Relaxed structures: WMoO6

In WMoO6, one W atom in 4 was replaced by V, Nb or Ta. All runs used one cell of 32 atoms, in which the atoms and the lattice relaxed.

WMoO6 (Cmcm), relaxed in PBEsol (VASP):
{"group": "Cmcm", "cell": {"a": 7.536, "b": 7.896, "c": 7.498}, "sites": [["Mo", "4c", 0, 0.2135, 0.75], ["O", "4c", 0, 0.0062, 0.25], ["O", "4c", 0, 0.4926, 0.75], ["O", "8f", 0, 0.2479, 0.0004], ["O", "8g", 0.2481, 0.2427, 0.75], ["W", "4c", 0, 0.285, 0.25]]}

V substituting for W in WMoO6 (Cmcm), 1 in 4, relaxed in PBEsol (VASP):
32
Lattice="7.5017 0 0 0 0 7.9063 -3.7509 -7.4634 -3.9531" pbc="T T T"
O -1.878 -7.459 -3.93
O 1.878 -7.459 -3.93
W 0 -7.458 -3.683
O 0 -3.732 -1.976
V 0 -3.732 -0.356
Mo 3.751 -3.732 -0.301
O -1.858 -3.732 -0.099
O 1.858 -3.732 -0.099
O 0 -5.583 -0.005
O 3.751 -5.598 -0.026
O 0 -1.88 -0.005
O 3.751 -1.865 -0.026
Mo 0 -7.393 0.275
Mo 0 -0.07 0.275
O 0 -3.732 1.922
O 3.751 -3.732 1.909
O 3.751 -7.461 2.022
O 0 -7.435 2.011
O 0 -0.028 2.011
O 3.751 -0.003 2.022
Mo 0 -3.732 3.625
W 3.751 -3.732 3.671
O 0 -5.589 3.95
O -1.861 -3.732 3.912
O 1.861 -3.732 3.912
O 0 -1.875 3.95
O 3.751 -5.604 3.957
O 3.751 -1.859 3.957
O 1.878 -0.004 3.977
O 5.624 -0.004 3.977
W 0 -0.005 4.224
O 3.751 -3.732 5.866

Nb substituting for W in WMoO6 (Cmcm), 1 in 4, relaxed in PBEsol (VASP):
32
Lattice="7.5647 0 0 0 0 7.9014 -3.7824 -7.5315 -3.9507" pbc="T T T"
O -1.895 -7.487 -3.905
O 1.895 -7.487 -3.905
O 3.782 -7.516 -1.936
Nb 0 -3.766 -0.308
Mo 3.782 -3.766 -0.309
O 0 -5.717 -0.004
O 3.782 -5.661 -0.044
O 1.939 -3.766 -0.037
O 5.625 -3.766 -0.037
O 3.782 -1.871 -0.044
O 0 -1.814 -0.004
Mo 0 -7.526 0.278
W 3.782 -7.527 0.259
Mo 0 -0.006 0.278
W 3.782 -0.004 0.259
O 0 -3.766 1.949
O 3.782 -3.766 1.895
O 3.782 -7.505 2.014
O 3.782 -0.026 2.014
Mo 0 -3.766 3.685
W 3.782 -3.766 3.655
O 0 -5.646 3.925
O 3.782 -5.635 3.945
O -1.89 -3.766 3.875
O 1.89 -3.766 3.875
O 0 -1.886 3.925
O 3.782 -1.897 3.945
O 1.895 -0.045 3.996
O 5.67 -0.045 3.996
O 0 -3.766 5.808
O 3.782 -3.766 5.852
O 3.782 -0.015 5.966

Ta substituting for W in WMoO6 (Cmcm), 1 in 4, relaxed in PBEsol (VASP):
32
Lattice="7.5713 0 0 0 0 7.8746 -3.7857 -7.5388 -3.9373" pbc="T T T"
O -1.897 -7.494 -3.894
O 1.897 -7.494 -3.894
O 3.786 -7.518 -1.93
Ta 0 -3.769 -0.275
Mo 3.786 -3.769 -0.303
O 0 -5.722 0.003
O 3.786 -5.666 -0.043
O 1.944 -3.769 -0.038
O 5.627 -3.769 -0.038
O 3.786 -1.873 -0.043
O 0 -1.817 0.003
Mo 0 -7.537 0.268
W 3.786 -7.533 0.25
Mo 0 -0.002 0.268
W 3.786 -0.006 0.25
O 0 -3.769 1.944
O 3.786 -3.769 1.884
O 3.786 -7.516 2.008
O 3.786 -0.023 2.008
W 3.786 -3.769 3.645
Mo 0 -3.769 3.697
O 0 -5.654 3.905
O 3.786 -5.641 3.929
O 1.894 -3.769 3.86
O 5.677 -3.769 3.86
O 0 -1.885 3.905
O 3.786 -1.898 3.929
O 1.897 -0.045 3.98
O 5.675 -0.045 3.98
O 0 -3.769 5.778
O 3.786 -3.769 5.83
O 3.786 -0.021 5.944
